Computed properties of WNi2 (Cmcm)

The starting structure is a calculated one from the Alexandria database (agm005540400).

How was it computed?
We optimised the atoms and lattice with plane-wave r2SCAN in our DFT code, keeping the symmetry. For comparison we relaxed it with PBEsol (our DFT code).

Computing times, on virtual CPUs of a shared AMD EPYC server
Method | k-points | One run
r2SCAN (our DFT code) | 9×9×8 | 65 s on 1 CPU
PBEsol (our DFT code) | 9×9×8 | 28 s on 1 CPU
r2SCAN-L (VASP) | 9×9×8 | not given
MS2 (VASP) | 9×9×8 | not given
HISS (our DFT code) | 7×7×7 | 51 s on 4 CPUs
HSE06 (our DFT code) | 7×7×7 | 54 s on 4 CPUs
PBEsol+DMFT (w2dynamics) | 10×10×10 | not given
One run is the wall time to compute the 6-atom cell from scratch, at fixed geometry with those k-points, plus any analysis of its bands, orbitals and charges, which differs between methods. DMFT's k-points and times are for primitive cells, which can have fewer atoms, and one run covers its bands and all the iterations of its loop.

The properties listed below are for a state with no moment on Ni. The plasma energy is the unscreened one, from the bands' slopes on the Fermi surface, which was sampled on a fine grid of its own, and not on the k-mesh. It is not the plasmon's energy, which is shifted by transitions between bands. Among metals that have been measured, Drude fits to optical data mostly come within 10% of such values for simple and noble metals. They are up to about 40% lower for transition metals and their compounds, and lower still for strongly correlated ones. The mean over directions is a root mean square. Spin-orbit coupling can matter with W: in tests on metals with 5d elements, it lowered the plasma energy by 5% typically and 17% at most. The resistivity is only the part that phonons cause in a perfect, ordered crystal, by the Boltzmann equation with harmonic phonons and no thermal expansion. In tests, half of 74 compounds measured 1.1 to 2 times r2SCAN's value, or 1.2 to 2.1 times PBEsol's, in part from their defects. A quarter measured more, carbides often several times as much, and a few about a third less than was computed. Spin-orbit coupling is left out, and can matter with W: in tests with Ta, W, Re, Ir and Pt, leaving it out put the resistivity 4 to 36% low. The mean over directions is the inverse of the mean conductivity, and is near a polycrystal's value.

What does the calculation predict?
Formation energy (eV/atom): r2SCAN gives −0.041, PBEsol gives −0.113
Volume per atom (Å³): r2SCAN gives 12.09, PBEsol gives 11.99
Resistivity from phonons at 300 K (mean over directions), in μΩ cm: r2SCAN gives 18.1, PBEsol gives 17.3
Drude plasma energy (mean over directions), in eV: r2SCAN gives 3.35, PBEsol gives 3.35

It has no band gap in r2SCAN, and the states at the Fermi level are mainly Ni d and W d. It has none in HISS or HSE06 either. The force field EAM has no result, as it relaxes the crystal to another structure. Dynamical mean-field theory (PBEsol+DMFT in w2dynamics; U = 8.5 eV and J = 0.93 eV on Ni d) describes the paramagnet at 600 K. Such results depend on U and J. The paramagnet is a Fermi liquid. It has a mass enhancement of 1.2 and no large unscreened d moment.

What is known of its stability?
At 0 K, r2SCAN finds no imaginary vibration in a supercell of 288 atoms.

Where are the atoms?
data_WNi2
_symmetry_space_group_name_H-M 'Cmcm'
_symmetry_Int_Tables_number 63
_cell_length_a 7.692
_cell_length_b 4.477
_cell_length_c 4.213
_cell_angle_alpha 90
_cell_angle_beta 90
_cell_angle_gamma 90
loop_
_atom_site_label
_atom_site_fract_x
_atom_site_fract_y
_atom_site_fract_z
Ni1 0.3282 0.1739 0.25
W1 0 0.1949 0.25